Tetragonal Mn6SnGe from first principles

The starting structure is that of Mn3Ge (Pm-3m), with 1/2 of the Ge replaced by Sn in one ordered arrangement.

We optimised the atoms and lattice with plane-wave PBE in VASP, keeping the symmetry. We then ran all-electron LDA (FLEUR) on the result. For comparison we relaxed it with the machine-learned potential SevenNet-l3i5.

Computing times, on virtual CPUs of a shared server
Method | k-points | One run
PBE (VASP) | 8×8×11 | not given
LDA (FLEUR) | 8×8×11 | 15 min on 4 CPUs
SevenNet-l3i5 | n/a | 1.1 s on 1 CPU
One run is the wall time to compute the 8-atom cell from scratch, at fixed geometry with those k-points, plus any analysis of its bands, orbitals and charges, which differs between methods.

The density of states is a broadened average over interpolated bands, and can be 20% or more from the value at the Fermi level itself. The formation energy's elemental references include antiferromagnetic fcc Mn. Bulk Mn6SnGe was computed with parallel spins. At its relaxed geometry under PBE, the lower of two antiparallel starts ends about 60 meV per magnetic atom lower, so the moment, gap and stability given are not the ground state's.

Formation energy (eV/atom): PBE gives 0.068, SevenNet-l3i5 gives 0.032
Spin moment per atom (μB): PBE gives 1.60, LDA gives 1.38
Volume per atom (Å³): PBE gives 13.25, SevenNet-l3i5 gives 13.54
Bulk modulus (GPa): SevenNet-l3i5 gives 102
Density of states at E_F (states/eV per atom): PBE gives 1.07, LDA gives 1.28

It has no band gap in PBE, and the states at the Fermi level are mainly Mn d.

At 0 K, SevenNet-l3i5 finds it unstable, with imaginary vibration in a supercell of 64 atoms (down to 46i cm⁻¹). In PBE it is unstable against its elements.

The crystal is tetragonal, P4/mmm (No. 123), with a = 5.440 Å, c = 3.582 Å. Its sites are Mn 4k (0.261, 0.261, 1/2), 2f (0, 1/2, 0); Ge 1c (1/2, 1/2, 0); Sn 1a (0, 0, 0).